Relaxed structures: CsCdTlCl6

Biaxial strain was applied to CsCdTlCl6 in the (0001) plane. Positive strain is tensile. The atoms and the rest of the lattice relaxed, so that the only stress is the imposed one.

CsCdTlCl6 (P312), relaxed in r2SCAN (our DFT code):
{"group": "P312", "cell": {"a": 6.805, "c": 7.843}, "sites": [["Cd", "1b", 0, 0, 0.5], ["Cl", "6l", 0.3363, 0.0391, 0.3079], ["Cs", "1c", "1/3", "2/3", 0], ["Tl", "1f", "2/3", "1/3", 0.5]]}

CsCdTlCl6 (P312), relaxed in rev-vdW-DF2 (CP2K):
{"group": "P312", "cell": {"a": 6.898, "c": 7.597}, "sites": [["Cd", "1b", 0, 0, 0.5], ["Cl", "6l", 0.3343, 0.0487, 0.2959], ["Cs", "1c", "1/3", "2/3", 0], ["Tl", "1f", "2/3", "1/3", 0.5]]}

CsCdTlCl6 (P312), -1.5% biaxial strain in the (0001) plane, relaxed in r2SCAN (our DFT code):
{"group": "P312", "cell": {"a": 6.703, "c": 7.996}, "sites": [["Cd", "1b", 0, 0, 0.5], ["Cl", "6l", 0.336, 0.0326, 0.3106], ["Cs", "1c", "1/3", "2/3", 0], ["Tl", "1f", "2/3", "1/3", 0.5]]}

CsCdTlCl6 (P312), -1.5% biaxial strain in the (0001) plane, relaxed in PBEsol (our DFT code):
{"group": "P312", "cell": {"a": 6.673, "c": 7.828}, "sites": [["Cd", "1b", 0, 0, 0.5], ["Cl", "6l", 0.3348, 0.0346, 0.307], ["Cs", "1c", "1/3", "2/3", 0], ["Tl", "1f", "2/3", "1/3", 0.5]]}

CsCdTlCl6 (P312), -1.5% biaxial strain in the (0001) plane, relaxed in r2SCAN+rVV10 (our DFT code):
{"group": "P312", "cell": {"a": 6.644, "c": 7.898}, "sites": [["Cd", "1b", 0, 0, 0.5], ["Cl", "6l", 0.3356, 0.0302, 0.3082], ["Cs", "1c", "1/3", "2/3", 0], ["Tl", "1f", "2/3", "1/3", 0.5]]}

CsCdTlCl6 (P312), -1.5% biaxial strain in the (0001) plane, relaxed in rev-vdW-DF2 (CP2K):
{"group": "P312", "cell": {"a": 6.794, "c": 7.801}, "sites": [["Cd", "1b", 0, 0, 0.5], ["Cl", "6l", 0.3341, 0.04, 0.3013], ["Cs", "1c", "1/3", "2/3", 0], ["Tl", "1f", "2/3", "1/3", 0.5]]}

CsCdTlCl6 (P312), -0.75% biaxial strain in the (0001) plane, relaxed in r2SCAN (our DFT code):
{"group": "P312", "cell": {"a": 6.754, "c": 7.921}, "sites": [["Cd", "1b", 0, 0, 0.5], ["Cl", "6l", 0.3362, 0.0358, 0.3093], ["Cs", "1c", "1/3", "2/3", 0], ["Tl", "1f", "2/3", "1/3", 0.5]]}

CsCdTlCl6 (P312), -0.75% biaxial strain in the (0001) plane, relaxed in PBEsol (our DFT code):
{"group": "P312", "cell": {"a": 6.724, "c": 7.753}, "sites": [["Cd", "1b", 0, 0, 0.5], ["Cl", "6l", 0.3349, 0.0379, 0.3056], ["Cs", "1c", "1/3", "2/3", 0], ["Tl", "1f", "2/3", "1/3", 0.5]]}

CsCdTlCl6 (P312), -0.75% biaxial strain in the (0001) plane, relaxed in r2SCAN+rVV10 (our DFT code):
{"group": "P312", "cell": {"a": 6.694, "c": 7.814}, "sites": [["Cd", "1b", 0, 0, 0.5], ["Cl", "6l", 0.3358, 0.0337, 0.3065], ["Cs", "1c", "1/3", "2/3", 0], ["Tl", "1f", "2/3", "1/3", 0.5]]}

CsCdTlCl6 (P312), -0.75% biaxial strain in the (0001) plane, relaxed in rev-vdW-DF2 (CP2K):
{"group": "P312", "cell": {"a": 6.846, "c": 7.702}, "sites": [["Cd", "1b", 0, 0, 0.5], ["Cl", "6l", 0.3342, 0.0444, 0.2987], ["Cs", "1c", "1/3", "2/3", 0], ["Tl", "1f", "2/3", "1/3", 0.5]]}

CsCdTlCl6 (P312), +0.75% biaxial strain in the (0001) plane, relaxed in r2SCAN (our DFT code):
{"group": "P312", "cell": {"a": 6.856, "c": 7.763}, "sites": [["Cd", "1b", 0, 0, 0.5], ["Cl", "6l", 0.3365, 0.0423, 0.3063], ["Cs", "1c", "1/3", "2/3", 0], ["Tl", "1f", "2/3", "1/3", 0.5]]}

CsCdTlCl6 (P312), +0.75% biaxial strain in the (0001) plane, relaxed in PBEsol (our DFT code):
{"group": "P312", "cell": {"a": 6.825, "c": 7.597}, "sites": [["Cd", "1b", 0, 0, 0.5], ["Cl", "6l", 0.3352, 0.0445, 0.3024], ["Cs", "1c", "1/3", "2/3", 0], ["Tl", "1f", "2/3", "1/3", 0.5]]}

CsCdTlCl6 (P312), +0.75% biaxial strain in the (0001) plane, relaxed in r2SCAN+rVV10 (our DFT code):
{"group": "P312", "cell": {"a": 6.796, "c": 7.631}, "sites": [["Cd", "1b", 0, 0, 0.5], ["Cl", "6l", 0.3361, 0.0411, 0.3024], ["Cs", "1c", "1/3", "2/3", 0], ["Tl", "1f", "2/3", "1/3", 0.5]]}

CsCdTlCl6 (P312), +0.75% biaxial strain in the (0001) plane, relaxed in rev-vdW-DF2 (CP2K):
{"group": "P312", "cell": {"a": 6.95, "c": 7.482}, "sites": [["Cd", "1b", 0, 0, 0.5], ["Cl", "6l", 0.3344, 0.053, 0.2927], ["Cs", "1c", "1/3", "2/3", 0], ["Tl", "1f", "2/3", "1/3", 0.5]]}

CsCdTlCl6 (P312), +1.5% biaxial strain in the (0001) plane, relaxed in r2SCAN (our DFT code):
{"group": "P312", "cell": {"a": 6.907, "c": 7.682}, "sites": [["Cd", "1b", 0, 0, 0.5], ["Cl", "6l", 0.3366, 0.0454, 0.3046], ["Cs", "1c", "1/3", "2/3", 0], ["Tl", "1f", "2/3", "1/3", 0.5]]}

CsCdTlCl6 (P312), +1.5% biaxial strain in the (0001) plane, relaxed in PBEsol (our DFT code):
{"group": "P312", "cell": {"a": 6.876, "c": 7.517}, "sites": [["Cd", "1b", 0, 0, 0.5], ["Cl", "6l", 0.3354, 0.0475, 0.3007], ["Cs", "1c", "1/3", "2/3", 0], ["Tl", "1f", "2/3", "1/3", 0.5]]}

CsCdTlCl6 (P312), +1.5% biaxial strain in the (0001) plane, relaxed in r2SCAN+rVV10 (our DFT code):
{"group": "P312", "cell": {"a": 6.846, "c": 7.534}, "sites": [["Cd", "1b", 0, 0, 0.5], ["Cl", "6l", 0.3362, 0.045, 0.3], ["Cs", "1c", "1/3", "2/3", 0], ["Tl", "1f", "2/3", "1/3", 0.5]]}

CsCdTlCl6 (P312), +1.5% biaxial strain in the (0001) plane, relaxed in rev-vdW-DF2 (CP2K):
{"group": "P312", "cell": {"a": 7.001, "c": 7.365}, "sites": [["Cd", "1b", 0, 0, 0.5], ["Cl", "6l", 0.3346, 0.0575, 0.2892], ["Cs", "1c", "1/3", "2/3", 0], ["Tl", "1f", "2/3", "1/3", 0.5]]}

CsCdTlCl6 (P312), +1.5% biaxial strain in the (0001) plane, other dimensions held, relaxed in r2SCAN (our DFT code):
{"group": "P312", "cell": {"a": 6.907, "c": 7.842}, "sites": [["Cd", "1b", 0, 0, 0.5], ["Cl", "6l", 0.3367, 0.0434, 0.3088], ["Cs", "1c", "1/3", "2/3", 0], ["Tl", "1f", "2/3", "1/3", 0.5]]}

CsCdTlCl6 (P312), +1.5% biaxial strain in the (0001) plane, other dimensions held, relaxed in PBEsol (our DFT code):
{"group": "P312", "cell": {"a": 6.876, "c": 7.674}, "sites": [["Cd", "1b", 0, 0, 0.5], ["Cl", "6l", 0.3355, 0.0454, 0.3052], ["Cs", "1c", "1/3", "2/3", 0], ["Tl", "1f", "2/3", "1/3", 0.5]]}

CsCdTlCl6 (P312), +1.5% biaxial strain in the (0001) plane, other dimensions held, relaxed in r2SCAN+rVV10 (our DFT code):
{"group": "P312", "cell": {"a": 6.846, "c": 7.729}, "sites": [["Cd", "1b", 0, 0, 0.5], ["Cl", "6l", 0.3363, 0.0415, 0.3058], ["Cs", "1c", "1/3", "2/3", 0], ["Tl", "1f", "2/3", "1/3", 0.5]]}

CsCdTlCl6 (P312), +1.5% biaxial strain in the (0001) plane, other dimensions held, relaxed in rev-vdW-DF2 (CP2K):
{"group": "P312", "cell": {"a": 7.001, "c": 7.596}, "sites": [["Cd", "1b", 0, 0, 0.5], ["Cl", "6l", 0.3347, 0.0516, 0.2973], ["Cs", "1c", "1/3", "2/3", 0], ["Tl", "1f", "2/3", "1/3", 0.5]]}
